Crystal record: Al3In5Ga2As10 (Pm)

Al3In5Ga2As10 was modelled from In4GaAs5 (R3m; itself made from InAs by substitution) by replacing 37.5% of the In by Al in an ordered pattern.

How was it computed?
PBEsol: plane-wave DFT (VASP), gave the structure
PET-MAD-S 1.6+D3(BJ): machine-learned potential, relaxed for itself

Computing times, on virtual CPUs of a shared server
Method | k-points | One run
PBEsol (VASP) | 5×3×1 | 3.6 min on 2 CPUs
SCAN (VASP) | 5×3×1 | 17 min on 4 CPUs
PET-MAD-S 1.6+D3(BJ) | n/a | under 1 s on 1 CPU
One run is the wall time to compute the 20-atom cell from scratch, at fixed geometry with those k-points, plus any analysis of its bands, orbitals and charges, which differs between methods.

Where are the atoms?
The crystal is monoclinic (Pm). Its primitive cell in POSCAR format:
Al3In5Ga2As10
1.0
-2.0839 3.6094 0
-6.2233 -3.593 0.0063
2.0616 1.1903 16.95
Ga As In Al
2 10 5 3
Direct
0.5 0.0533 0.6478
0 0.5456 0.6501
0 0.9996 0.9981
0.5 0.4956 0.9874
0.5 0.8852 0.2057
0 0.4165 0.2035
0 0.8143 0.3992
0.5 0.2896 0.4093
0 0.1985 0.5997
0.5 0.7036 0.6092
0.5 0.1122 0.7919
0 0.5837 0.7952
0.5 0.8449 0.051
0 0.3557 0.0485
0.5 0.2488 0.2544
0.5 0.6541 0.4544
0 0.9476 0.8437
0 0.7532 0.2542
0 0.1499 0.454
0.5 0.4483 0.8428

What does the calculation predict?
Method | Band gap (eV) | Formation energy (eV/atom) | Volume per atom (Å³) | Bulk modulus (GPa)
PBEsol | 0.12 | −0.269 | 25.39 | n/a
PET-MAD-S 1.6+D3(BJ) | n/a | −0.434 | 25.16 | 63

The PBEsol gap is so narrow that the bands may be crossed or inverted. SCAN in the program VASP disagrees on the band gap, giving 0.41 eV. The tight-binding model GFN1-xTB has no result, as it failed a test of convergence.

What is known of its stability?
At 0 K, PET-MAD-S 1.6+D3(BJ) finds no imaginary vibration in a supercell of 40 atoms. Its PBEsol energy of mixing from In4GaAs5 and Al4GaAs5 in the R3m structure is +6 meV/atom.